Relaxed structures: V3Cu

One point defect at a time was put into V3Cu: V vacancy; Cu vacancy; V-on-Cu antisite. The perfect cell has 32 atoms. Its lattice was held, and the atoms relaxed.

A neutral V vacancy in V3Cu (Pm-3n), 32-atom cell, spin-polarized, relaxed in PBEsol:
{"group": "I-4m2", "cell": {"a": 9.299, "c": 9.299}, "sites": [["Cu", "8i", 0, 0.2494, 0.126], ["Cu", "8i", 0, 0.252, 0.6223], ["V", "2a", 0, 0, 0], ["V", "2c", 0, 0.5, 0.25], ["V", "2d", 0, 0.5, 0.75], ["V", "4e", 0, 0, 0.2641], ["V", "4f", 0, 0.5, 0.0008], ["V", "16j", 0.1228, 0.2469, 0.8732], ["V", "16j", 0.1266, 0.2507, 0.3757]]}

A neutral V vacancy in V3Cu (Pm-3n), 32-atom cell, spin-polarized, relaxed in r2SCAN (doubtful):
{"group": "I-4m2", "cell": {"a": 9.362, "c": 9.362}, "sites": [["Cu", "8i", 0, 0.2463, 0.8715], ["Cu", "8i", 0, 0.2523, 0.3778], ["V", "2a", 0, 0, 0], ["V", "2b", 0, 0, 0.5], ["V", "2c", 0, 0.5, 0.25], ["V", "4e", 0, 0, 0.2539], ["V", "4f", 0, 0.5, 0.5248], ["V", "16j", 0.1219, 0.2528, 0.1235], ["V", "16j", 0.1284, 0.2484, 0.6259]]}

A neutral Cu vacancy in V3Cu (Pm-3n), 32-atom cell, spin-polarized, relaxed in PBEsol:
{"group": "Im-3", "cell": {"a": 9.299}, "sites": [["Cu", "6b", 0, 0, 0.5], ["Cu", "8c", 0.25, 0.25, 0.25], ["V", "24g", 0, 0.1238, 0.2461], ["V", "24g", 0, 0.3741, 0.2524]]}

A neutral Cu vacancy in V3Cu (Pm-3n), 32-atom cell, spin-polarized, relaxed in r2SCAN (doubtful):
{"group": "Im-3", "cell": {"a": 9.362}, "sites": [["Cu", "6b", 0, 0, 0.5], ["Cu", "8c", 0.25, 0.25, 0.25], ["V", "24g", 0, 0.1239, 0.2465], ["V", "24g", 0, 0.3742, 0.2514]]}

A neutral V-on-Cu antisite in V3Cu (Pm-3n), 32-atom cell, spin-polarized, relaxed in PBEsol:
{"group": "Im-3", "cell": {"a": 9.299}, "sites": [["Cu", "6b", 0, 0, 0.5], ["Cu", "8c", 0.25, 0.25, 0.25], ["V", "2a", 0, 0, 0], ["V", "24g", 0, 0.1253, 0.2493], ["V", "24g", 0, 0.3766, 0.2508]]}

A neutral V-on-Cu antisite in V3Cu (Pm-3n), 32-atom cell, spin-polarized, relaxed in r2SCAN (doubtful):
{"group": "Im-3", "cell": {"a": 9.362}, "sites": [["Cu", "6b", 0, 0, 0.5], ["Cu", "8c", 0.25, 0.25, 0.25], ["V", "2a", 0, 0, 0], ["V", "24g", 0, 0.1256, 0.2482], ["V", "24g", 0, 0.3771, 0.25]]}
